Monoclinic BaIn4Bi2 from first principles

The starting structure is a calculated one from the Alexandria database (agm005923766).

VASP relaxed the cell in r2SCAN, with PBE PAW potentials (In_d, Ba_sv_GW, Bi_d), a 520 eV cutoff, Gaussian smearing of 0.1 eV. That geometry also served for the hybrid HSE06 (VASP). A copy was also relaxed with PBEsol (VASP) and the machine-learned potential PET-OMAD-S.

Computing times, on virtual CPUs of a shared AMD EPYC server
Method | k-points | One run
r2SCAN (VASP) | 10×10×5 | 4.6 min on 16 CPUs
PBEsol (VASP) | 10×10×5 | 3 min on 12 CPUs
HSE06 (VASP) | 8×8×4 | 2.4 h on 16 CPUs
PET-OMAD-S | n/a | under 1 s on 1 CPU
One run is the wall time to compute the 7-atom cell from scratch, at fixed geometry with those k-points, plus any analysis of its bands, orbitals and charges, which differs between methods. HSE06 (VASP) takes its exact exchange from every second k-point along each axis.

HSE06 tends to make a metal's bands too wide and its moments too large, so a GGA is often nearer to measurement. The density of states is a broadened average over interpolated bands, and can be 20% or more from the value at the Fermi level itself.

The crystal is monoclinic (C2/m). Its primitive cell in POSCAR format:
BaIn4Bi2
1.0
5.8614 -2.2878 -0.0141
5.8614 2.2878 -0.0141
-2.0249 0 8.3347
In Ba Bi
4 1 2
Direct
0.1359 0.1359 0.4211
0.8641 0.8641 0.5789
0.4462 0.4462 0.3101
0.5538 0.5538 0.6899
0 0 0
0.2575 0.2575 0.7744
0.7425 0.7425 0.2256

Formation energy (eV/atom): r2SCAN gives −0.297, PBEsol gives −0.254, PET-OMAD-S gives −0.260
Volume per atom (Å³): r2SCAN gives 31.91, PBEsol gives 30.01, PET-OMAD-S gives 30.40
Bulk modulus (GPa): PET-OMAD-S gives 32
Density of states at E_F (states/eV per atom): r2SCAN gives 0.50, HSE06 gives 0.43, PBEsol gives 0.48

It has no band gap in r2SCAN, and the states at the Fermi level are mainly In p and Bi p. It has none in HSE06 either.

At 0 K, PET-OMAD-S finds no imaginary vibration in a supercell of 56 atoms.